Crystal record: Li3CoAl9Si5 (P-62m)

The starting structure is that of Mg3FeAl9Si5 (P-62m), with Fe replaced by Co, and Mg replaced by Li.

VASP relaxed the atoms and the lattice in PBE, with PBE PAW potentials (Li_sv, Al, Si, Co), a 520 eV cutoff, Gaussian smearing of 0.1 eV and 5×5×4 k-points along the computed cell's own vectors. The spins are collinear and spin–orbit coupling is left out, so no moment has an orbital part. An atom's moment is the part within a sphere round it, so the atoms' moments needn't add up to the cell's.

Computing times, on virtual CPUs of a shared server
Method | k-points | Work | Runs | Total CPU time
PBE (VASP) | 5×5×4 | 1 cell of 18 atoms, relaxed | 2 | 11 min
A total includes any relaxation, mostly from another method's geometry, and further runs for band edges, spin states, other properties or references, whose cells and meshes can differ.

The PBE formation energy is against the pure elements, each relaxed by the same method, and has no fitted corrections. In a test on known compounds, such values lay typically 0.05 eV per atom from measured enthalpies, and over 0.18 in one case of ten. It doesn't show whether the crystal is stable against other compounds.

The crystal is hexagonal, P-62m (No. 189), with a = 6.567 Å, c = 7.771 Å. These and the sites are of the conventional cell, and the computed one has 18 atoms.

Element | Site | Position | Spin moment in PBE (μB)
Li | 3g | 0, 0.4153, 1/2 | 0.00
Al | 3f | 0, 0.3769, 0 | 0.00
Al | 6i | 0, 0.7497, 0.2306 | 0.00
Si | 4h | 1/3, 2/3, 0.2432 | 0.00
Si | 1b | 0, 0, 1/2 | 0.00
Co | 1a | 0, 0, 0 | 0.00

Property | Method and value
Net spin moment of the 18-atom cell | PBE gives 0.00 μB
Formation energy | PBE gives −0.168 eV/atom
Volume | PBE gives 16.12 Å³ per atom

In PBE the state given has no atom with a moment of 0.1 μB or more, and no gap or one of under 0.1 eV. Its spins started with sizes of 2.5 μB on Co. The crystal was relaxed from a start with parallel spins. No antiparallel start was tried, and one might keep its moments. The relaxation kept the symmetry of the atoms and their starting spins. Any distortions of under 0.02 Å were then averaged out.